Relaxed structures: Ti5Ru6Al

In Ti5Ru6Al, every Ru atom was replaced by Ni, Cu or Ir. Each began in the structure of Ti5Ru6Al, and the atoms and the lattice relaxed within its symmetry.

Ti5Ru6Al (Immm), relaxed in PBEsol (our DFT code):
{"group": "Immm", "cell": {"a": 4.286, "b": 6.079, "c": 12.868}, "sites": [["Al", "2d", 0, 0.5, 0], ["Ru", "4h", 0, 0.2532, 0.5], ["Ru", "8l", 0, 0.2487, 0.1677], ["Ti", "2a", 0, 0, 0], ["Ti", "4i", 0, 0, 0.3385], ["Ti", "4j", 0, 0.5, 0.3321]]}

Ti5Ru6Al (Immm), relaxed in vdW-DF3-opt2 (Quantum ESPRESSO):
{"group": "Immm", "cell": {"a": 4.305, "b": 6.107, "c": 12.927}, "sites": [["Al", "2d", 0, 0.5, 0], ["Ru", "4h", 0, 0.2532, 0.5], ["Ru", "8l", 0, 0.2487, 0.1677], ["Ti", "2a", 0, 0, 0], ["Ti", "4i", 0, 0, 0.3386], ["Ti", "4j", 0, 0.5, 0.3321]]}

Ti5Ru6Al (Immm), relaxed in r2SCAN+rVV10 (our DFT code):
{"group": "Immm", "cell": {"a": 4.3, "b": 6.099, "c": 12.916}, "sites": [["Al", "2d", 0, 0.5, 0], ["Ru", "4h", 0, 0.2531, 0.5], ["Ru", "8l", 0, 0.2488, 0.1677], ["Ti", "2a", 0, 0, 0], ["Ti", "4i", 0, 0, 0.3386], ["Ti", "4j", 0, 0.5, 0.3321]]}

Ti5Ru6Al (Immm), relaxed in HSE06 (our DFT code):
{"group": "Immm", "cell": {"a": 4.294, "b": 6.088, "c": 12.903}, "sites": [["Al", "2d", 0, 0.5, 0], ["Ru", "4h", 0, 0.2534, 0.5], ["Ru", "8l", 0, 0.2486, 0.1679], ["Ti", "2a", 0, 0, 0], ["Ti", "4i", 0, 0, 0.3384], ["Ti", "4j", 0, 0.5, 0.3322]]}

Ti5Ru6Al (Immm), relaxed in HSE12 (our DFT code):
{"group": "Immm", "cell": {"a": 4.288, "b": 6.078, "c": 12.886}, "sites": [["Al", "2d", 0, 0.5, 0], ["Ru", "4h", 0, 0.2534, 0.5], ["Ru", "8l", 0, 0.2486, 0.1678], ["Ti", "2a", 0, 0, 0], ["Ti", "4i", 0, 0, 0.3383], ["Ti", "4j", 0, 0.5, 0.3323]]}

Ti5Ni6Al (Immm), unstable to distortion according to a learned potential, relaxed in PBEsol (our DFT code):
{"group": "Immm", "cell": {"a": 4.165, "b": 5.737, "c": 12.938}, "sites": [["Al", "2d", 0, 0.5, 0], ["Ni", "4h", 0, 0.2568, 0.5], ["Ni", "8l", 0, 0.2465, 0.1542], ["Ti", "2a", 0, 0, 0], ["Ti", "4i", 0, 0, 0.3338], ["Ti", "4j", 0, 0.5, 0.3254]]}

Ti5Ni6Al (Immm), unstable to distortion according to a learned potential, relaxed in r2SCAN+rVV10 (our DFT code):
{"group": "Immm", "cell": {"a": 4.147, "b": 5.774, "c": 13.012}, "sites": [["Al", "2d", 0, 0.5, 0], ["Ni", "4h", 0, 0.256, 0.5], ["Ni", "8l", 0, 0.2472, 0.1517], ["Ti", "2a", 0, 0, 0], ["Ti", "4i", 0, 0, 0.3341], ["Ti", "4j", 0, 0.5, 0.3248]]}

Ti5Ni6Al (Immm), unstable to distortion according to a learned potential, relaxed in HSE06 (our DFT code):
{"group": "Immm", "cell": {"a": 4.096, "b": 5.875, "c": 13.056}, "sites": [["Al", "2d", 0, 0.5, 0], ["Ni", "4h", 0, 0.2579, 0.5], ["Ni", "8l", 0, 0.2478, 0.1479], ["Ti", "2a", 0, 0, 0], ["Ti", "4i", 0, 0, 0.335], ["Ti", "4j", 0, 0.5, 0.3253]]}

Ti5Ni6Al (Immm), unstable to distortion according to a learned potential, relaxed in HSE12 (our DFT code):
{"group": "Immm", "cell": {"a": 4.068, "b": 5.893, "c": 13.035}, "sites": [["Al", "2d", 0, 0.5, 0], ["Ni", "4h", 0, 0.2577, 0.5], ["Ni", "8l", 0, 0.2487, 0.1462], ["Ti", "2a", 0, 0, 0], ["Ti", "4i", 0, 0, 0.3351], ["Ti", "4j", 0, 0.5, 0.325]]}

Ti5Cu6Al (Immm), spin-polarized, relaxed in PBEsol (our DFT code):
{"group": "Immm", "cell": {"a": 4.162, "b": 6.411, "c": 12.379}, "sites": [["Al", "2d", 0, 0.5, 0], ["Cu", "4h", 0, 0.2184, 0.5], ["Cu", "8l", 0, 0.2703, 0.165], ["Ti", "2a", 0, 0, 0], ["Ti", "4i", 0, 0, 0.3227], ["Ti", "4j", 0, 0.5, 0.344]]}

Ti5Cu6Al (Immm), spin-polarized, relaxed in r2SCAN+rVV10 (our DFT code):
{"group": "Immm", "cell": {"a": 4.185, "b": 6.417, "c": 12.428}, "sites": [["Al", "2d", 0, 0.5, 0], ["Cu", "4h", 0, 0.2156, 0.5], ["Cu", "8l", 0, 0.272, 0.1631], ["Ti", "2a", 0, 0, 0], ["Ti", "4i", 0, 0, 0.3215], ["Ti", "4j", 0, 0.5, 0.3434]]}

Ti5Cu6Al (Immm), spin-polarized, relaxed in HSE06 (our DFT code):
{"group": "Immm", "cell": {"a": 4.223, "b": 6.462, "c": 12.568}, "sites": [["Al", "2d", 0, 0.5, 0], ["Cu", "4h", 0, 0.2166, 0.5], ["Cu", "8l", 0, 0.2707, 0.1607], ["Ti", "2a", 0, 0, 0], ["Ti", "4i", 0, 0, 0.3201], ["Ti", "4j", 0, 0.5, 0.3409]]}

Ti5Cu6Al (Immm), spin-polarized, relaxed in HSE12 (our DFT code):
{"group": "Immm", "cell": {"a": 4.221, "b": 6.448, "c": 12.595}, "sites": [["Al", "2d", 0, 0.5, 0], ["Cu", "4h", 0, 0.2166, 0.5], ["Cu", "8l", 0, 0.2708, 0.16], ["Ti", "2a", 0, 0, 0], ["Ti", "4i", 0, 0, 0.32], ["Ti", "4j", 0, 0.5, 0.3402]]}

Ti5Ir6Al (Immm), relaxed in PBEsol (our DFT code):
{"group": "Immm", "cell": {"a": 4.132, "b": 6.804, "c": 12.287}, "sites": [["Al", "2d", 0, 0.5, 0], ["Ir", "4h", 0, 0.23, 0.5], ["Ir", "8l", 0, 0.261, 0.1673], ["Ti", "2a", 0, 0, 0], ["Ti", "4i", 0, 0, 0.3263], ["Ti", "4j", 0, 0.5, 0.3458]]}

Ti5Ir6Al (Immm), relaxed in vdW-DF3-opt2 (Quantum ESPRESSO):
{"group": "Immm", "cell": {"a": 4.152, "b": 6.834, "c": 12.353}, "sites": [["Al", "2d", 0, 0.5, 0], ["Ir", "4h", 0, 0.23, 0.5], ["Ir", "8l", 0, 0.2611, 0.1673], ["Ti", "2a", 0, 0, 0], ["Ti", "4i", 0, 0, 0.3262], ["Ti", "4j", 0, 0.5, 0.346]]}

Ti5Ir6Al (Immm), relaxed in r2SCAN+rVV10 (our DFT code):
{"group": "Immm", "cell": {"a": 4.15, "b": 6.811, "c": 12.319}, "sites": [["Al", "2d", 0, 0.5, 0], ["Ir", "4h", 0, 0.2292, 0.5], ["Ir", "8l", 0, 0.2622, 0.1672], ["Ti", "2a", 0, 0, 0], ["Ti", "4i", 0, 0, 0.3261], ["Ti", "4j", 0, 0.5, 0.3458]]}

Ti5Ir6Al (Immm), relaxed in HSE06 (our DFT code):
{"group": "Immm", "cell": {"a": 4.151, "b": 6.825, "c": 12.284}, "sites": [["Al", "2d", 0, 0.5, 0], ["Ir", "4h", 0, 0.2286, 0.5], ["Ir", "8l", 0, 0.2644, 0.1673], ["Ti", "2a", 0, 0, 0], ["Ti", "4i", 0, 0, 0.3251], ["Ti", "4j", 0, 0.5, 0.3459]]}

Ti5Ir6Al (Immm), relaxed in HSE12 (our DFT code):
{"group": "Immm", "cell": {"a": 4.151, "b": 6.82, "c": 12.25}, "sites": [["Al", "2d", 0, 0.5, 0], ["Ir", "4h", 0, 0.2279, 0.5], ["Ir", "8l", 0, 0.266, 0.1673], ["Ti", "2a", 0, 0, 0], ["Ti", "4i", 0, 0, 0.3245], ["Ti", "4j", 0, 0.5, 0.3464]]}

Ti5Ni6Al (Immm), held on the lattice of Ti5Ru6Al, relaxed in r2SCAN (our DFT code):
{"group": "Immm", "cell": {"a": 4.311, "b": 6.115, "c": 12.949}, "sites": [["Al", "2d", 0, 0.5, 0], ["Ni", "4h", 0, 0.2803, 0.5], ["Ni", "8l", 0, 0.2286, 0.1821], ["Ti", "2a", 0, 0, 0], ["Ti", "4i", 0, 0, 0.3435], ["Ti", "4j", 0, 0.5, 0.3301]]}

Ti5Ni6Al (Immm), held on the lattice of Ti5Ru6Al, relaxed in PBEsol (our DFT code):
{"group": "Immm", "cell": {"a": 4.286, "b": 6.079, "c": 12.868}, "sites": [["Al", "2d", 0, 0.5, 0], ["Ni", "4h", 0, 0.2792, 0.5], ["Ni", "8l", 0, 0.2294, 0.1813], ["Ti", "2a", 0, 0, 0], ["Ti", "4i", 0, 0, 0.3435], ["Ti", "4j", 0, 0.5, 0.3303]]}

Ti5Ni6Al (Immm), held on the lattice of Ti5Ru6Al, relaxed in r2SCAN+rVV10 (our DFT code):
{"group": "Immm", "cell": {"a": 4.3, "b": 6.099, "c": 12.917}, "sites": [["Al", "2d", 0, 0.5, 0], ["Ni", "4h", 0, 0.2799, 0.5], ["Ni", "8l", 0, 0.229, 0.1817], ["Ti", "2a", 0, 0, 0], ["Ti", "4i", 0, 0, 0.3436], ["Ti", "4j", 0, 0.5, 0.33]]}

Ti5Ni6Al (Immm), held on the lattice of Ti5Ru6Al, relaxed in HSE06 (our DFT code):
{"group": "Immm", "cell": {"a": 4.294, "b": 6.088, "c": 12.903}, "sites": [["Al", "2d", 0, 0.5, 0], ["Ni", "4h", 0, 0.2815, 0.5], ["Ni", "8l", 0, 0.2269, 0.1841], ["Ti", "2a", 0, 0, 0], ["Ti", "4i", 0, 0, 0.3416], ["Ti", "4j", 0, 0.5, 0.3308]]}

Ti5Ni6Al (Immm), held on the lattice of Ti5Ru6Al, relaxed in HSE12 (our DFT code):
{"group": "Immm", "cell": {"a": 4.288, "b": 6.078, "c": 12.886}, "sites": [["Al", "2d", 0, 0.5, 0], ["Ni", "4h", 0, 0.2815, 0.5], ["Ni", "8l", 0, 0.2258, 0.1843], ["Ti", "2a", 0, 0, 0], ["Ti", "4i", 0, 0, 0.341], ["Ti", "4j", 0, 0.5, 0.3307]]}
